Computed properties of MnFeCu3Ni3 (P-4m2)

MnFeCu3Ni3 was derived from MnFeCo3Ni3 (P-4m2; itself made from Ni3Fe by substitution) by replacing Co by Pd, then replacing Pd by Cu.

PBEsol: plane-wave DFT (VASP), gave the structure
PET-OMat-S: machine-learned potential, relaxed for itself

Computing times, on virtual CPUs of a shared Intel Xeon server
Method | k-points | One run
PBEsol (VASP) | 10×10×5 | 3.4 min on 2 CPUs
PET-OMat-S | n/a | under 1 s on 1 CPU
One run is the wall time to compute the 8-atom cell from scratch, at fixed geometry with those k-points, plus any analysis of its bands, orbitals and charges, which differs between methods.

The formation energy's elemental references include antiferromagnetic fcc Mn. The density of states is a broadened average over interpolated bands, and can be 20% or more from the value at the Fermi level itself. Bulk MnFeCu3Ni3 was computed with parallel spins. At its relaxed geometry under PBEsol, the lower of two antiparallel starts ends within 15 meV per magnetic atom, so the true order is left open.

Property | Method and value
Formation energy (eV/atom) | PBEsol gives 0.052, PET-OMat-S gives 0.020
Spin moment per atom (μB) | PBEsol gives 1.06
Volume per atom (Å³) | PBEsol gives 11.20, PET-OMat-S gives 11.65
Bulk modulus (GPa) | PET-OMat-S gives 152
Density of states at E_F (states/eV per atom) | PBEsol gives 0.96

It has no band gap in PBEsol, and the states at the Fermi level are mainly Fe d and Ni d.

At 0 K, PET-OMat-S finds no imaginary vibration in a supercell of 32 atoms. In PBEsol it is unstable against its elements.

data_MnFeCu3Ni3
_symmetry_space_group_name_H-M 'P-4m2'
_symmetry_Int_Tables_number 115
_cell_length_a 3.549
_cell_length_b 3.549
_cell_length_c 7.112
_cell_angle_alpha 90
_cell_angle_beta 90
_cell_angle_gamma 90
loop_
_atom_site_label
_atom_site_fract_x
_atom_site_fract_y
_atom_site_fract_z
Mn1 0 0 0.5
Fe1 0 0 0
Cu1 0.5 0.5 0
Cu2 0 0.5 0.249
Ni1 0.5 0 0.2452
Ni2 0.5 0.5 0.5